Relaxed structures: MgZnCl4

The amount of Se in MgZnCl4 was varied, by putting it in place of one Cl atom (next to 2 Zn) in cells of 48, 24 and 12 atoms. In each cell the atoms and the lattice relaxed.

MgZnCl4 (P-4m2), relaxed in LDA (Quantum ESPRESSO):
{"group": "P-4m2", "cell": {"a": 3.688, "c": 10.098}, "sites": [["Cl", "2g", 0, 0.5, 0.3718], ["Cl", "2g", 0, 0.5, 0.8617], ["Mg", "1a", 0, 0, 0], ["Zn", "1c", 0.5, 0.5, 0.5]]}

Se substituting for Cl (next to 2 Zn) in MgZnCl4 (P-4m2), 3.12% Se, spin-polarized, relaxed in r2SCAN+D3(BJ) (VASP):
{"group": "Fmm2", "cell": {"a": 14.989, "b": 15.071, "c": 20.983}, "sites": [["Cl", "4a", 0, 0, 0.309], ["Cl", "4a", 0, 0, 0.5626], ["Cl", "4a", 0, 0, 0.8088], ["Cl", "8b", 0.25, 0.25, 0.064], ["Cl", "8b", 0.25, 0.25, 0.3085], ["Cl", "8c", 0, 0.2477, 0.5637], ["Cl", "8c", 0, 0.2495, 0.8091], ["Cl", "8d", 0.2399, 0, 0.0652], ["Cl", "8d", 0.2492, 0, 0.3083], ["Cl", "16e", 0.1241, 0.129, 0.1891], ["Cl", "16e", 0.1252, 0.1247, 0.4407], ["Cl", "16e", 0.1253, 0.1225, 0.6872], ["Cl", "16e", 0.127, 0.1254, 0.9393], ["Mg", "8d", 0.1249, 0, 0.3749], ["Mg", "8d", 0.1256, 0, 0.8739], ["Mg", "16e", 0.1253, 0.2489, 0.3746], ["Se", "4a", 0, 0, 0.0538], ["Zn", "8c", 0, 0.1242, 0.1247], ["Zn", "8c", 0, 0.1243, 0.625], ["Zn", "16e", 0.2484, 0.1261, 0.1269]]}

Se substituting for Cl (next to 2 Zn) in MgZnCl4 (P-4m2), 3.12% Se, spin-polarized, relaxed in rev-vdW-DF2 (VASP):
{"group": "Fmm2", "cell": {"a": 15.05, "b": 15.153, "c": 21.107}, "sites": [["Cl", "4a", 0, 0, 0.3089], ["Cl", "4a", 0, 0, 0.5616], ["Cl", "4a", 0, 0, 0.8087], ["Cl", "8b", 0.25, 0.25, 0.0631], ["Cl", "8b", 0.25, 0.25, 0.3085], ["Cl", "8c", 0, 0.2476, 0.5629], ["Cl", "8c", 0, 0.2492, 0.8091], ["Cl", "8d", 0.2379, 0, 0.0644], ["Cl", "8d", 0.2492, 0, 0.3082], ["Cl", "16e", 0.124, 0.1295, 0.1896], ["Cl", "16e", 0.1254, 0.1221, 0.6876], ["Cl", "16e", 0.1254, 0.1246, 0.4413], ["Cl", "16e", 0.127, 0.1253, 0.94], ["Mg", "8d", 0.1249, 0, 0.3752], ["Mg", "8d", 0.1257, 0, 0.8742], ["Mg", "16e", 0.1252, 0.2489, 0.375], ["Se", "4a", 0, 0, 0.0523], ["Zn", "8c", 0, 0.1233, 0.1241], ["Zn", "8c", 0, 0.1243, 0.6246], ["Zn", "16e", 0.2483, 0.1262, 0.1267]]}

Se substituting for Cl (next to 2 Zn) in MgZnCl4 (P-4m2), 6.25% Se, spin-polarized, relaxed in r2SCAN+D3(BJ) (VASP):
24
Lattice="5.2993 0 -5.2993 -5.3532 0 -5.3532 5.3263 10.5163 0.027" pbc="T T T"
Mg 5.267 10.51 -10.62
Cl 1.268 1.356 -9.289
Cl 3.947 9.122 -9.301
Zn -0.019 5.314 -7.968
Mg 2.628 10.51 -7.981
Mg 7.943 10.497 -7.943
Cl -1.34 1.356 -6.681
Cl 1.298 3.984 -6.651
Cl 3.95 6.598 -6.651
Cl 1.298 9.142 -6.651
Cl 3.936 1.356 -6.621
Cl 6.624 9.107 -6.624
Zn 2.615 5.314 -5.334
Mg 5.305 10.497 -5.305
Cl 1.328 1.356 -4.013
Cl -1.352 4.003 -4.001
Cl 3.974 4.021 -3.974
Cl 1.298 6.598 -3.999
Cl 3.974 9.13 -3.974
Cl 6.651 6.598 -3.95
Zn 0.007 5.254 -2.643
Se 1.325 3.756 -1.325
Cl 3.999 6.598 -1.298
Zn 2.643 5.254 -0.007

Se substituting for Cl (next to 2 Zn) in MgZnCl4 (P-4m2), 6.25% Se, spin-polarized, relaxed in rev-vdW-DF2 (VASP):
24
Lattice="5.3238 0 -5.3238 -5.3821 0 -5.3821 5.3529 10.563 0.0291" pbc="T T T"
Mg 5.289 10.558 -10.671
Cl 1.268 1.375 -9.336
Cl 3.964 9.154 -9.346
Zn -0.024 5.346 -8.01
Mg 2.639 10.558 -8.021
Mg 7.981 10.551 -7.981
Cl -1.35 1.375 -6.717
Cl 3.954 1.375 -6.65
Cl 1.302 3.997 -6.684
Cl 3.973 6.64 -6.684
Cl 6.655 9.147 -6.655
Cl 1.302 9.176 -6.684
Zn 2.628 5.346 -5.358
Mg 5.329 10.551 -5.329
Cl 1.335 1.375 -4.032
Cl -1.36 3.998 -4.022
Cl 3.993 4.025 -3.993
Cl 1.302 6.64 -4.013
Cl 6.684 6.64 -3.973
Cl 3.993 9.167 -3.993
Zn 0.012 5.258 -2.65
Se 1.331 3.736 -1.331
Cl 4.013 6.64 -1.302
Zn 2.65 5.258 -0.012

Se substituting for Cl (next to 2 Zn) in MgZnCl4 (P-4m2), 12.5% Se, spin-polarized, relaxed in r2SCAN+D3(BJ) (VASP):
12
Lattice="-0.0612 0 -5.3288 -5.3288 0 -0.0612 2.695 10.6596 2.695" pbc="T T T"
Cl -4.042 1.336 -4.042
Cl -1.378 4.131 -4.012
Mg -2.694 10.636 -2.696
Zn 0.01 5.38 -2.624
Se -4.012 3.854 -1.378
Cl -1.347 1.336 -1.347
Cl -1.347 6.715 -1.347
Cl 1.317 9.25 -1.317
Zn -2.705 5.38 -0.071
Mg -0.001 10.636 0.001
Cl 1.347 6.715 1.347
Cl -1.317 9.248 1.317

Se substituting for Cl (next to 2 Zn) in MgZnCl4 (P-4m2), 12.5% Se, spin-polarized, relaxed in rev-vdW-DF2 (VASP):
12
Lattice="-0.0667 0 -5.355 -5.355 0 -0.0667 2.7108 10.6873 2.7108" pbc="T T T"
Cl -4.066 1.357 -4.066
Cl -1.389 4.122 -4.033
Mg -2.711 10.67 -2.711
Zn 0.016 5.386 -2.628
Cl -1.355 1.357 -1.355
Se -4.033 3.833 -1.389
Cl -1.355 6.746 -1.355
Cl 1.322 9.268 -1.322
Zn -2.727 5.386 -0.083
Mg 0 10.67 0
Cl -1.322 9.269 1.322
Cl 1.355 6.746 1.355

Se substituting for Cl (next to 2 Zn) in MgZnCl4 (P-4m2), 12.5% Se, spin-polarized, relaxed in LDA (Quantum ESPRESSO):
12
Lattice="-0.0796 0 -5.2342 -5.2342 0 -0.0796 2.6569 10.2499 2.6569" pbc="T T T"
Cl -3.985 1.37 -3.985
Cl -1.368 3.928 -3.946
Mg -2.659 -0.001 -2.655
Zn 0.012 5.149 -2.566
Se -3.946 3.632 -1.368
Cl -1.328 1.37 -1.328
Cl -1.328 6.488 -1.328
Cl 1.289 8.841 -1.289
Mg -5.232 -0.001 -0.081
Zn -2.669 5.149 -0.091
Cl 1.328 6.488 1.328
Cl -1.289 8.837 1.289
